SnCd5S2Te4 (Cm)

SnCd5S2Te4 was derived from SnGe5S2Te4 (Cm; itself made from GeTe by substitution) by replacing Ge by Cd.

How was it computed?
Our DFT code relaxed the cell in r2SCAN, with our DFT code's soft PAW datasets, plane waves to 500 eV, Gaussian smearing of 0.1 eV. A copy was also relaxed with PBEsol (our DFT code) and the machine-learned potential PET-OMAD-S.

Computing times, on virtual CPUs of a shared AMD EPYC server
Method | k-points | One run
r2SCAN (our DFT code) | 8×4×8 | 3.6 min on 2 CPUs
PBEsol (our DFT code) | 8×4×8 | 2.3 min on 2 CPUs
TASK (VASP) | 8×4×8 | not given
HISS+SOC (our DFT code) | 4×2×4 | 4.3 min on 12 CPUs
HSE06 (VASP) | 4×2×4 | not given
PET-OMAD-S | n/a | under 1 s on 1 CPU
One run is the wall time to compute the 12-atom cell from scratch, at fixed geometry with those k-points, plus any analysis of its bands, orbitals and charges, which differs between methods.

A machine-learned potential finds that this structure, once disturbed, distorts and gains at least 17 meV per atom. The formation energy's elemental references include the S8 molecule. The density of states is a broadened average over interpolated bands, and can be 20% or more from the value at the Fermi level itself.

What does the calculation predict?
Formation energy (eV/atom): r2SCAN gives −0.451, PBEsol gives −0.335, PET-OMAD-S gives −0.325
Volume per atom (Å³): r2SCAN gives 26.28, PBEsol gives 25.11, PET-OMAD-S gives 25.12
Density of states within 0.4 eV of E_F (states/eV per atom): r2SCAN gives 0.12, PBEsol gives 0.21
Highest phonon at Γ (cm⁻¹): r2SCAN gives 199, PBEsol gives 194, PET-OMAD-S gives 185

It has no band gap in r2SCAN. The hybrid HSE06 in our DFT code has no result, as its relaxation didn't settle in 14 steps.

What is known of its stability?
At 0 K, r2SCAN finds a vibration that is very soft or unstable.

Where are the atoms?
The crystal is monoclinic, Cm (No. 8), with a = 18.119 Å, b = 4.229 Å, c = 8.470 Å, β = 103.6°. Its sites are S 2a (0.8294, 0, 0.409), 2a (0.4965, 0, 0.741); Cd 2a (0.9961, 0, 0.012), 2a (0.6500, 0, 0.828), 2a (0.9887, 0, 0.528), 2a (0.6737, 0, 0.346), 2a (0.3333, 0, 0.212); Sn 2a (0.3366, 0, 0.673); Te 2a (0.1611, 0, 0.586), 2a (0.4970, 0, 0.265), 2a (0.1626, 0, 0.083), 2a (0.8332, 0, 0.923).